Relaxed structures: CdO

Films of CdO with (110) faces were cut to different thicknesses. Each has the bulk's composition, and bare surfaces. The in-plane lattice was held at the bulk's, and all atoms relaxed.

The (110) surface of CdO (F-43m), 5.4 Å film, relaxed in r2SCAN (VASP):
6
Lattice="5.0941 0 0 0 3.6021 0 0 0 16.5876" pbc="T T F"
O 1.358 0 6.493
Cd 2.395 1.801 6.677
Cd 0.056 0 8.294
O 3.9 1.801 8.294
Cd 2.395 1.801 9.911
O 1.358 0 10.094

The (110) surface of CdO (F-43m), 7.2 Å film, relaxed in r2SCAN (VASP):
8
Lattice="5.0941 0 0 0 3.6021 0 0 0 18.3814" pbc="T T F"
O 1.352 0 6.468
Cd 2.379 1.801 6.744
Cd 0.032 0 8.21
O 3.877 1.801 8.329
O 1.33 0 10.052
Cd 2.579 1.801 10.171
Cd 4.926 0 11.637
O 3.9 1.801 11.913

The (110) surface of CdO (F-43m), 9.0 Å film, relaxed in r2SCAN (VASP):
10
Lattice="5.0941 0 0 0 3.6021 0 0 0 20.1752" pbc="T T F"
O 1.332 0 6.477
Cd 2.362 1.801 6.708
Cd 0.038 0 8.253
O 3.874 1.801 8.286
O 1.308 0 10.088
Cd 2.583 1.801 10.088
Cd 0.038 0 11.922
O 3.874 1.801 11.889
Cd 2.362 1.801 13.467
O 1.332 0 13.698

The (110) surface of CdO (F-43m), 10.8 Å film, relaxed in r2SCAN (VASP):
12
Lattice="5.0941 0 0 0 3.6021 0 0 0 21.969" pbc="T T F"
O 1.327 0 6.467
Cd 2.354 1.801 6.722
Cd 0.022 0 8.229
O 3.862 1.801 8.301
O 1.311 0 10.053
Cd 2.585 1.801 10.124
Cd 0.038 0 11.845
O 3.858 1.801 11.916
O 1.315 0 13.668
Cd 2.569 1.801 13.74
Cd 4.901 0 15.247
O 3.874 1.801 15.502

The (110) surface of CdO (F-43m), 10.8 Å film, relaxed in PBEsol (VASP):
12
Lattice="5.0734 0 0 0 3.5874 0 0 0 21.969" pbc="T T F"
O 1.314 0 6.463
Cd 2.328 1.794 6.762
Cd 0.028 0 8.236
O 3.852 1.794 8.311
O 1.312 0 10.053
Cd 2.581 1.794 10.13
Cd 0.045 0 11.839
O 3.849 1.794 11.916
O 1.316 0 13.658
Cd 2.564 1.794 13.733
Cd 4.864 0 15.207
O 3.851 1.794 15.506
